Relaxed structures: Hf3Ti3C2N4

In Hf3Ti3C2N4, one N atom in 16 (site 3 of 4) was replaced by O or Se. All runs used one cell of 48 atoms, in which the atoms and the lattice relaxed.

Hf3Ti3C2N4 (P4mm), relaxed in r2SCAN:
{"group": "P4mm", "cell": {"a": 3.12, "c": 13.443}, "sites": [["C", "1a", 0, 0, 0.5018], ["C", "1b", 0.5, 0.5, 0.662], ["Hf", "1a", 0, 0, 0.0086], ["Hf", "1a", 0, 0, 0.3362], ["Hf", "1b", 0.5, 0.5, 0.8246], ["N", "1a", 0, 0, 0.1702], ["N", "1a", 0, 0, 0.834], ["N", "1b", 0.5, 0.5, 0.0005], ["N", "1b", 0.5, 0.5, 0.3318], ["Ti", "1a", 0, 0, 0.6578], ["Ti", "1b", 0.5, 0.5, 0.1666], ["Ti", "1b", 0.5, 0.5, 0.5058]]}

Hf3Ti3C2N4 (P4mm), relaxed in PBEsol:
{"group": "P4mm", "cell": {"a": 3.103, "c": 13.326}, "sites": [["C", "1a", 0, 0, 0.5024], ["C", "1b", 0.5, 0.5, 0.6617], ["Hf", "1a", 0, 0, 0.0073], ["Hf", "1a", 0, 0, 0.3358], ["Hf", "1b", 0.5, 0.5, 0.8258], ["N", "1a", 0, 0, 0.1698], ["N", "1a", 0, 0, 0.8329], ["N", "1b", 0.5, 0.5, 0.0013], ["N", "1b", 0.5, 0.5, 0.332], ["Ti", "1a", 0, 0, 0.6592], ["Ti", "1b", 0.5, 0.5, 0.1669], ["Ti", "1b", 0.5, 0.5, 0.5049]]}

Hf3Ti3C2N4 (P4mm), relaxed in HSE12s:
{"group": "P4mm", "cell": {"a": 3.106, "c": 13.377}, "sites": [["C", "1a", 0, 0, 0.5025], ["C", "1b", 0.5, 0.5, 0.6613], ["Hf", "1a", 0, 0, 0.0086], ["Hf", "1a", 0, 0, 0.336], ["Hf", "1b", 0.5, 0.5, 0.8249], ["N", "1a", 0, 0, 0.1704], ["N", "1a", 0, 0, 0.8332], ["N", "1b", 0.5, 0.5, 0.0008], ["N", "1b", 0.5, 0.5, 0.3321], ["Ti", "1a", 0, 0, 0.6578], ["Ti", "1b", 0.5, 0.5, 0.1664], ["Ti", "1b", 0.5, 0.5, 0.506]]}

Hf3Ti3C2N4 (P4mm), relaxed in HSE06:
{"group": "P4mm", "cell": {"a": 3.111, "c": 13.409}, "sites": [["C", "1a", 0, 0, 0.6613], ["C", "1b", 0.5, 0.5, 0.5024], ["Hf", "1a", 0, 0, 0.8246], ["Hf", "1b", 0.5, 0.5, 0.0088], ["Hf", "1b", 0.5, 0.5, 0.3362], ["N", "1a", 0, 0, 0.0005], ["N", "1a", 0, 0, 0.332], ["N", "1b", 0.5, 0.5, 0.1705], ["N", "1b", 0.5, 0.5, 0.8335], ["Ti", "1a", 0, 0, 0.1664], ["Ti", "1a", 0, 0, 0.5061], ["Ti", "1b", 0.5, 0.5, 0.6577]]}

O substituting for N (site 3 of 4) in Hf3Ti3C2N4 (P4mm), 1 in 16, relaxed in r2SCAN:
{"group": "I4mm", "cell": {"a": 6.257, "c": 26.827}, "sites": [["C", "2a", 0, 0, 0.2492], ["C", "2a", 0, 0, 0.7487], ["C", "4b", 0, 0.5, 0.2489], ["C", "8c", 0.2499, 0.2499, 0.169], ["Hf", "2a", 0, 0, 0.3295], ["Hf", "2a", 0, 0, 0.498], ["Hf", "2a", 0, 0, 0.8304], ["Hf", "2a", 0, 0, 0.9966], ["Hf", "4b", 0, 0.5, 0.3322], ["Hf", "4b", 0, 0.5, 0.4961], ["Hf", "8c", 0.2495, 0.2495, 0.0877], ["N", "2a", 0, 0, 0.083], ["N", "2a", 0, 0, 0.5819], ["N", "2a", 0, 0, 0.9136], ["N", "4b", 0, 0.5, 0.083], ["N", "4b", 0, 0.5, 0.4155], ["N", "8c", 0.2477, 0.2477, 0.4992], ["N", "8c", 0.2483, 0.2483, 0.335], ["O", "2a", 0, 0, 0.4169], ["Ti", "2a", 0, 0, 0.1709], ["Ti", "2a", 0, 0, 0.6706], ["Ti", "4b", 0, 0.5, 0.1709], ["Ti", "8c", 0.2305, 0.2305, 0.9167], ["Ti", "8c", 0.2497, 0.2497, 0.7468]]}

O substituting for N (site 3 of 4) in Hf3Ti3C2N4 (P4mm), 1 in 16, relaxed in PBEsol:
{"group": "I4mm", "cell": {"a": 6.22, "c": 26.606}, "sites": [["C", "2a", 0, 0, 0.2488], ["C", "2a", 0, 0, 0.7485], ["C", "4b", 0, 0.5, 0.2486], ["C", "8c", 0.2498, 0.2498, 0.1691], ["Hf", "2a", 0, 0, 0.3298], ["Hf", "2a", 0, 0, 0.4983], ["Hf", "2a", 0, 0, 0.8309], ["Hf", "2a", 0, 0, 0.9973], ["Hf", "4b", 0, 0.5, 0.3323], ["Hf", "4b", 0, 0.5, 0.4966], ["Hf", "8c", 0.2497, 0.2497, 0.0871], ["N", "2a", 0, 0, 0.0836], ["N", "2a", 0, 0, 0.5826], ["N", "2a", 0, 0, 0.9142], ["N", "4b", 0, 0.5, 0.0836], ["N", "4b", 0, 0.5, 0.4156], ["N", "8c", 0.2483, 0.2483, 0.4989], ["N", "8c", 0.2485, 0.2485, 0.3347], ["O", "2a", 0, 0, 0.4165], ["Ti", "2a", 0, 0, 0.1702], ["Ti", "2a", 0, 0, 0.67], ["Ti", "4b", 0, 0.5, 0.1703], ["Ti", "8c", 0.2319, 0.2319, 0.9167], ["Ti", "8c", 0.2496, 0.2496, 0.7473]]}

O substituting for N (site 3 of 4) in Hf3Ti3C2N4 (P4mm), 1 in 16, relaxed in HSE12s:
{"group": "I4mm", "cell": {"a": 6.23, "c": 26.682}, "sites": [["C", "2a", 0, 0, 0.2489], ["C", "2a", 0, 0, 0.7483], ["C", "4b", 0, 0.5, 0.2485], ["C", "8c", 0.2498, 0.2498, 0.1693], ["Hf", "2a", 0, 0, 0.3297], ["Hf", "2a", 0, 0, 0.4979], ["Hf", "2a", 0, 0, 0.8302], ["Hf", "2a", 0, 0, 0.9968], ["Hf", "4b", 0, 0.5, 0.3322], ["Hf", "4b", 0, 0.5, 0.4963], ["Hf", "8c", 0.2495, 0.2495, 0.0876], ["N", "2a", 0, 0, 0.0834], ["N", "2a", 0, 0, 0.5821], ["N", "2a", 0, 0, 0.9136], ["N", "4b", 0, 0.5, 0.0835], ["N", "4b", 0, 0.5, 0.4155], ["N", "8c", 0.2477, 0.2477, 0.4989], ["N", "8c", 0.2483, 0.2483, 0.3351], ["O", "2a", 0, 0, 0.4167], ["Ti", "2a", 0, 0, 0.1709], ["Ti", "2a", 0, 0, 0.6706], ["Ti", "4b", 0, 0.5, 0.1709], ["Ti", "8c", 0.2287, 0.2287, 0.9167], ["Ti", "8c", 0.2497, 0.2497, 0.7467]]}

O substituting for N (site 3 of 4) in Hf3Ti3C2N4 (P4mm), 1 in 16, relaxed in HSE06:
{"group": "I4mm", "cell": {"a": 6.241, "c": 26.74}, "sites": [["C", "2a", 0, 0, 0.2489], ["C", "2a", 0, 0, 0.7483], ["C", "4b", 0, 0.5, 0.2485], ["C", "8c", 0.2498, 0.2498, 0.1693], ["Hf", "2a", 0, 0, 0.3295], ["Hf", "2a", 0, 0, 0.4979], ["Hf", "2a", 0, 0, 0.8301], ["Hf", "2a", 0, 0, 0.9967], ["Hf", "4b", 0, 0.5, 0.3321], ["Hf", "4b", 0, 0.5, 0.4962], ["Hf", "8c", 0.2495, 0.2495, 0.0877], ["N", "2a", 0, 0, 0.0833], ["N", "2a", 0, 0, 0.5819], ["N", "2a", 0, 0, 0.9135], ["N", "4b", 0, 0.5, 0.0834], ["N", "4b", 0, 0.5, 0.4155], ["N", "8c", 0.2477, 0.2477, 0.499], ["N", "8c", 0.2483, 0.2483, 0.3351], ["O", "2a", 0, 0, 0.4168], ["Ti", "2a", 0, 0, 0.1709], ["Ti", "2a", 0, 0, 0.6707], ["Ti", "4b", 0, 0.5, 0.1709], ["Ti", "8c", 0.2284, 0.2284, 0.9167], ["Ti", "8c", 0.2497, 0.2497, 0.7467]]}

Se substituting for N (site 3 of 4) in Hf3Ti3C2N4 (P4mm), 1 in 16, relaxed in r2SCAN:
{"group": "I4mm", "cell": {"a": 6.296, "c": 27.203}, "sites": [["C", "2a", 0, 0, 0.2451], ["C", "2a", 0, 0, 0.748], ["C", "4b", 0, 0.5, 0.2482], ["C", "8c", 0.2497, 0.2497, 0.169], ["Hf", "2a", 0, 0, 0.3219], ["Hf", "2a", 0, 0, 0.508], ["Hf", "2a", 0, 0, 0.8285], ["Hf", "2a", 0, 0, 0.9973], ["Hf", "4b", 0, 0.5, 0.3311], ["Hf", "4b", 0, 0.5, 0.4967], ["Hf", "8c", 0.2479, 0.2479, 0.0891], ["N", "2a", 0, 0, 0.0833], ["N", "2a", 0, 0, 0.5863], ["N", "2a", 0, 0, 0.9128], ["N", "4b", 0, 0.5, 0.0837], ["N", "4b", 0, 0.5, 0.4163], ["N", "8c", 0.2487, 0.2487, 0.5012], ["N", "8c", 0.2497, 0.2497, 0.333], ["Se", "2a", 0, 0, 0.4155], ["Ti", "2a", 0, 0, 0.1699], ["Ti", "2a", 0, 0, 0.6697], ["Ti", "4b", 0, 0.5, 0.1709], ["Ti", "8c", 0.2215, 0.2215, 0.9174], ["Ti", "8c", 0.2481, 0.2481, 0.7452]]}

Se substituting for N (site 3 of 4) in Hf3Ti3C2N4 (P4mm), 1 in 16, relaxed in PBEsol:
{"group": "I4mm", "cell": {"a": 6.259, "c": 26.96}, "sites": [["C", "2a", 0, 0, 0.2447], ["C", "2a", 0, 0, 0.748], ["C", "4b", 0, 0.5, 0.248], ["C", "8c", 0.2496, 0.2496, 0.1691], ["Hf", "2a", 0, 0, 0.322], ["Hf", "2a", 0, 0, 0.5081], ["Hf", "2a", 0, 0, 0.8295], ["Hf", "2a", 0, 0, 0.9979], ["Hf", "4b", 0, 0.5, 0.3315], ["Hf", "4b", 0, 0.5, 0.4972], ["Hf", "8c", 0.2484, 0.2484, 0.0884], ["N", "2a", 0, 0, 0.0837], ["N", "2a", 0, 0, 0.5873], ["N", "2a", 0, 0, 0.9136], ["N", "4b", 0, 0.5, 0.0843], ["N", "4b", 0, 0.5, 0.4163], ["N", "8c", 0.2492, 0.2492, 0.333], ["N", "8c", 0.2492, 0.2492, 0.5006], ["Se", "2a", 0, 0, 0.4155], ["Ti", "2a", 0, 0, 0.169], ["Ti", "2a", 0, 0, 0.6692], ["Ti", "4b", 0, 0.5, 0.1702], ["Ti", "8c", 0.2226, 0.2226, 0.9173], ["Ti", "8c", 0.2479, 0.2479, 0.7457]]}

Se substituting for N (site 3 of 4) in Hf3Ti3C2N4 (P4mm), 1 in 16, relaxed in HSE12s:
{"group": "I4mm", "cell": {"a": 6.267, "c": 27.067}, "sites": [["C", "2a", 0, 0, 0.2447], ["C", "2a", 0, 0, 0.7476], ["C", "4b", 0, 0.5, 0.2478], ["C", "8c", 0.2496, 0.2496, 0.1694], ["Hf", "2a", 0, 0, 0.3219], ["Hf", "2a", 0, 0, 0.508], ["Hf", "2a", 0, 0, 0.8285], ["Hf", "2a", 0, 0, 0.9975], ["Hf", "4b", 0, 0.5, 0.3312], ["Hf", "4b", 0, 0.5, 0.4969], ["Hf", "8c", 0.2481, 0.2481, 0.089], ["N", "2a", 0, 0, 0.0837], ["N", "2a", 0, 0, 0.5867], ["N", "2a", 0, 0, 0.9129], ["N", "4b", 0, 0.5, 0.0842], ["N", "4b", 0, 0.5, 0.4163], ["N", "8c", 0.2489, 0.2489, 0.5009], ["N", "8c", 0.2496, 0.2496, 0.333], ["Se", "2a", 0, 0, 0.4155], ["Ti", "2a", 0, 0, 0.1698], ["Ti", "2a", 0, 0, 0.6696], ["Ti", "4b", 0, 0.5, 0.1709], ["Ti", "8c", 0.2205, 0.2205, 0.9174], ["Ti", "8c", 0.248, 0.248, 0.7451]]}

Se substituting for N (site 3 of 4) in Hf3Ti3C2N4 (P4mm), 1 in 16, relaxed in HSE06:
{"group": "I4mm", "cell": {"a": 6.278, "c": 27.123}, "sites": [["C", "2a", 0, 0, 0.2447], ["C", "2a", 0, 0, 0.7476], ["C", "4b", 0, 0.5, 0.2478], ["C", "8c", 0.2496, 0.2496, 0.1693], ["Hf", "2a", 0, 0, 0.3218], ["Hf", "2a", 0, 0, 0.5081], ["Hf", "2a", 0, 0, 0.8284], ["Hf", "2a", 0, 0, 0.9973], ["Hf", "4b", 0, 0.5, 0.3311], ["Hf", "4b", 0, 0.5, 0.4969], ["Hf", "8c", 0.248, 0.248, 0.0892], ["N", "2a", 0, 0, 0.0836], ["N", "2a", 0, 0, 0.5866], ["N", "2a", 0, 0, 0.9128], ["N", "4b", 0, 0.5, 0.084], ["N", "4b", 0, 0.5, 0.4164], ["N", "8c", 0.2488, 0.2488, 0.5009], ["N", "8c", 0.2495, 0.2495, 0.3331], ["Se", "2a", 0, 0, 0.4155], ["Ti", "2a", 0, 0, 0.1698], ["Ti", "2a", 0, 0, 0.6697], ["Ti", "4b", 0, 0.5, 0.1709], ["Ti", "8c", 0.2204, 0.2204, 0.9174], ["Ti", "8c", 0.248, 0.248, 0.745]]}
